Relaxed structures: MgGdAg

Films of MgGdAg with (10-10) faces were cut to different thicknesses. Each has the bulk's composition, and bare surfaces. The in-plane lattice was held at the bulk's, and all atoms relaxed.

MgGdAg (P-62m), spin-polarized, not the ground state, relaxed in r2SCAN (doubtful: it relaxed to a cell whose proportions differ from the given one's by over 8%):
{"group": "P-62m", "cell": {"a": 7.442, "c": 4.489}, "sites": [["Ag", "1a", 0, 0, 0], ["Ag", "2d", "1/3", "2/3", 0.5], ["Gd", "3f", 0, 0.4142, 0], ["Mg", "3g", 0, 0.7588, 0.5]]}

The (10-10) surface of MgGdAg (P-62m), 6.6 Å film, spin-polarized, not the ground state, relaxed in PBEsol (doubtful: the cell's symmetry or starting geometry may have kept it from a lower structure):
9
Lattice="4.1377 0 0 0 7.6388 0 0 0 18.4485" pbc="T T F"
Ag 3.678 6.752 6.407
Gd 3.678 2.251 6.749
Mg 1.61 5.102 7.445
Mg 1.609 2.318 9.224
Ag 3.677 4.184 9.224
Gd 3.677 7.302 9.224
Mg 1.61 5.102 11.004
Gd 3.678 2.251 11.699
Ag 3.678 6.752 12.042

The (10-10) surface of MgGdAg (P-62m), 6.6 Å film, spin-polarized, not the ground state, relaxed in r2SCAN (doubtful: the cell's symmetry or starting geometry may have kept it from a lower structure):
9
Lattice="4.4863 0 0 0 7.4448 0 0 0 18.4485" pbc="T T F"
Ag 3.989 6.338 6.442
Gd 3.989 2.266 6.808
Mg 1.744 5.026 7.54
Mg 1.747 2.332 9.224
Ag 3.985 4.112 9.224
Gd 3.984 7.244 9.224
Mg 1.744 5.026 10.908
Gd 3.989 2.266 11.641
Ag 3.989 6.338 12.007

The (10-10) surface of MgGdAg (P-62m), 13.2 Å film, spin-polarized, not the ground state, relaxed in PBEsol:
18
Lattice="4.1377 0 0 0 7.6388 0 0 0 25.0255" pbc="T T F"
Gd 0 2.116 6.652
Ag 2.069 7.614 7.158
Mg 2.069 4.822 7.466
Ag 0 3.827 9.16
Mg 2.069 1.968 9.251
Gd 0 7.002 9.251
Mg 2.069 4.774 10.816
Ag 2.069 7.635 11.434
Gd 0 2.255 11.914
Gd 0 6.075 13.112
Ag 2.069 3.815 13.591
Mg 2.069 0.954 14.209
Gd 0 3.183 15.774
Mg 2.069 5.788 15.774
Ag 0 0.007 15.866
Mg 2.069 1.003 17.56
Ag 2.069 3.794 17.868
Gd 0 5.935 18.374

The (10-10) surface of MgGdAg (P-62m), 13.2 Å film, spin-polarized, not the ground state, relaxed in r2SCAN:
18
Lattice="4.4863 0 0 0 7.4448 0 0 0 25.0255" pbc="T T F"
Gd 0 2.023 6.838
Ag 2.243 7.41 7.271
Mg 2.243 4.623 7.677
Mg 2.243 1.953 9.333
Ag 0 3.748 9.281
Gd 0 6.828 9.328
Mg 2.243 4.665 10.832
Ag 2.243 0.03 11.465
Gd 0 2.221 11.962
Gd 0 5.944 13.064
Ag 2.243 3.752 13.56
Mg 2.243 0.943 14.194
Ag 0 0.025 15.744
Gd 0 3.106 15.698
Mg 2.243 5.675 15.692
Mg 2.243 0.9 17.349
Ag 2.243 3.688 17.755
Gd 0 5.745 18.187
